Relaxed structures: AgSn2

One point defect at a time was put into AgSn2: Sn vacancy; Ag vacancy; Sn interstitial. The perfect cell has 24 atoms. Its lattice was held, and the atoms relaxed.

A neutral Sn vacancy in AgSn2 (Fm-3m), 24-atom cell, relaxed in PBE (GPAW):
{"group": "F-43m", "cell": {"a": 13.588}, "sites": [["Ag", "16e", 0.1254, 0.1254, 0.6254], ["Ag", "16e", 0.1268, 0.1268, 0.1268], ["Sn", "4a", 0, 0, 0], ["Sn", "4b", 0, 0, 0.5], ["Sn", "4c", 0.25, 0.25, 0.25], ["Sn", "24f", 0, 0, 0.2494], ["Sn", "24g", 0.0076, 0.25, 0.75]]}

A neutral Ag vacancy in AgSn2 (Fm-3m), 24-atom cell, relaxed in PBE (GPAW):
{"group": "Fm-3m", "cell": {"a": 13.588}, "sites": [["Ag", "4b", 0, 0, 0.5], ["Ag", "24d", 0, 0.25, 0.25], ["Sn", "32f", 0.1181, 0.1181, 0.1181], ["Sn", "32f", 0.1267, 0.1267, 0.3733]]}

A neutral Sn interstitial in AgSn2 (Fm-3m), 24-atom cell, relaxed in PBE (GPAW):
25
Lattice="0 6.794 6.794 6.794 0 6.794 6.794 6.794 0" pbc="T T T"
Sn 4.95 5.066 1.653
Sn 1.657 1.614 1.752
Ag 6.647 3.397 3.37
Ag 10.111 6.789 3.444
Sn 5.024 1.644 5.022
Sn 5.024 5.15 5.022
Sn 8.398 5.12 5.047
Sn 1.432 5.172 5
Sn 8.226 8.417 5
Sn 4.964 8.544 5.127
Ag 10.001 3.397 6.795
Ag 6.648 6.777 6.791
Ag 13.442 6.811 6.791
Sn 9.978 10.191 6.766
Ag 6.782 3.397 6.916
Sn 4.95 8.523 8.447
Sn 8.451 5.18 8.546
Sn 4.966 5.187 8.558
Sn 8.257 8.41 8.562
Sn 11.76 8.401 8.558
Sn 8.257 11.972 8.562
Ag 13.44 10.191 10.12
Ag 10.111 6.799 10.238
Sn 8.398 8.468 11.841
Sn 11.758 11.838 11.921
